Ba6GaN5 (P63/mcm)

This crystal was built from Sr6GaN5 (P63/mcm) by replacing Sr by Ba.

How was it computed?
The geometry is from PBE (our DFT code, 420 eV cutoff) under symmetry constraints. Values from the machine-learned potential MACE-MPA-0 and r2SCAN+D3(BJ) (our DFT code) follow a separate relaxation.

Computing times, on virtual CPUs of a shared Intel Xeon (Granite Rapids) server
Method | k-points | One run
PBE (our DFT code) | 4×4×2 | 39 s on 1 CPU
r2SCAN+D3(BJ) (our DFT code) | 4×4×2 | 65 s on 2 CPUs
MACE-MPA-0 | n/a | under 1 s on 1 CPU
One run is the wall time to compute the 24-atom cell from scratch, at fixed geometry with those k-points, plus any analysis of its bands, orbitals and charges, which differs between methods.

Where are the atoms?
The crystal is hexagonal, P63/mcm (No. 193), with a = 7.085 Å, c = 13.891 Å. Its sites are N 6g (0, 0.2733, 1/4), 4d (1/3, 2/3, 0); Ga 2a (0, 0, 1/4); Ba 12k (0, 0.5866, 0.1251).

What does the calculation predict?
Property | Method and value
Formation energy (eV/atom) | PBE gives −0.435, MACE-MPA-0 gives −0.449, r2SCAN+D3(BJ) gives −0.672
Volume per atom (Å³) | PBE gives 25.16, MACE-MPA-0 gives 25.43, r2SCAN+D3(BJ) gives 24.50
Bulk modulus (GPa) | PBE gives 51, MACE-MPA-0 gives 47, r2SCAN+D3(BJ) gives 58
Shear modulus (GPa) | PBE gives 13, MACE-MPA-0 gives 17, r2SCAN+D3(BJ) gives 14
Highest TO phonon at Γ (cm⁻¹) | PBE gives 559, MACE-MPA-0 gives 493, r2SCAN+D3(BJ) gives 604

It has no band gap in PBE. Local-orbital PBEsol+D3 in the program SIESTA disagrees on the band gap, giving 0.25 eV.

What is known of its stability?
At 0 K, PBE finds no imaginary vibration at the zone centre.